Computed properties of Mg2Lu3In (P-3m1)

Mg2Lu3In was built from Mg2Y3In (P-3m1) by replacing Y by Lu.

Method
We optimised the atoms and lattice with plane-wave r2SCAN in our DFT code, keeping the symmetry. For comparison we relaxed it with the hybrid HSE06 (our DFT code), PBEsol (our DFT code) and the machine-learned potential MACE-MPA-0.

Computing times, on virtual CPUs of a shared AMD EPYC server
Method | k-points | One run
r2SCAN (our DFT code) | 8×8×6 | 46 s on 1 CPU
PBEsol (our DFT code) | 8×8×6 | 31 s on 1 CPU
r2SCAN+D3(BJ)-ATM (our DFT code) | 8×8×6 | 30 s on 1 CPU
MS-PBEl (VASP) | 8×8×6 | not given
HSE06 (our DFT code) | 7×7×5 | 51 s on 6 CPUs
MACE-MPA-0 | n/a | under 1 s on 1 CPU
One run is the wall time to compute the 6-atom cell from scratch, at fixed geometry with those k-points, plus any analysis of its bands, orbitals and charges, which differs between methods.

HSE06 tends to make a metal's bands too wide and its moments too large, so a GGA is often nearer to measurement. The density of states is a broadened average over interpolated bands, and can be 20% or more from the value at the Fermi level itself.

Structure
The crystal is trigonal (P-3m1). Its primitive cell in JSON:
{"lattice_angstrom": [[5.2083, 0.0, 0.0], [-2.6042, 4.5106, 0.0], [0.0, 0.0, 6.395]], "species": ["Mg", "Mg", "Lu", "Lu", "Lu", "In"], "fractional": [[0.3333, 0.6667, 0.8468], [0.6667, 0.3333, 0.1532], [0.0, 0.0, 0.0], [0.3333, 0.6667, 0.3346], [0.6667, 0.3333, 0.6654], [0.0, 0.0, 0.5]]}

Properties
Property | r2SCAN | HSE06 | PBEsol | MACE-MPA-0
Formation energy (eV/atom) | −0.247 | −0.256 | −0.195 | −0.205
Volume per atom (Å³) | 25.04 | 25.55 | 24.31 | 25.52
Bulk modulus (GPa) | n/a | 52 | 55 | 52
Density of states within 0.4 eV of E_F (states/eV per atom) | 0.68 | 0.56 | 0.78 | n/a
Shear modulus (GPa) | n/a | n/a | 30 | 26
Debye temperature from elasticity (K) | n/a | n/a | 224 | 209

It has no band gap in r2SCAN, and the states at the Fermi level are mainly Lu d. It has none in HSE06 either.

Stability
At 0 K, r2SCAN finds no imaginary vibration at the zone centre.